Relaxed structures: BaCa2PbO

In BaCa2PbO, every O atom was replaced by S or Se. Each began in the structure of BaCa2PbO, and the atoms and the lattice relaxed within its symmetry.

BaCa2PbO (P4/mmm), relaxed in PBE (Quantum ESPRESSO):
{"group": "P4/mmm", "cell": {"a": 5.035, "c": 5.356}, "sites": [["Ba", "1c", 0.5, 0.5, 0], ["Ca", "2e", 0, 0.5, 0.5], ["O", "1d", 0.5, 0.5, 0.5], ["Pb", "1a", 0, 0, 0]]}
